Relaxed structures: Rh2Co3

Hydrostatic pressure was applied to Rh2Co3. The atoms and the lattice relaxed at each pressure.

Rh2Co3 (Fmmm), at 2.5 GPa, spin-polarized, relaxed in PBEsol (VASP):
{"group": "Fmmm", "cell": {"a": 2.644, "b": 4.323, "c": 20.996}, "sites": [["Co", "4a", 0, 0, 0], ["Co", "8i", 0, 0, 0.4069], ["Rh", "8i", 0, 0, 0.1948]]}

Rh2Co3 (Fmmm), at 5 GPa, spin-polarized, relaxed in PBEsol (VASP):
{"group": "Fmmm", "cell": {"a": 2.637, "b": 4.308, "c": 20.919}, "sites": [["Co", "4a", 0, 0, 0], ["Co", "8i", 0, 0, 0.407], ["Rh", "8i", 0, 0, 0.1948]]}

Rh2Co3 (Fmmm), at 10 GPa, spin-polarized, relaxed in PBEsol (VASP):
{"group": "Fmmm", "cell": {"a": 2.624, "b": 4.281, "c": 20.775}, "sites": [["Co", "4a", 0, 0, 0], ["Co", "8i", 0, 0, 0.4071], ["Rh", "8i", 0, 0, 0.1947]]}
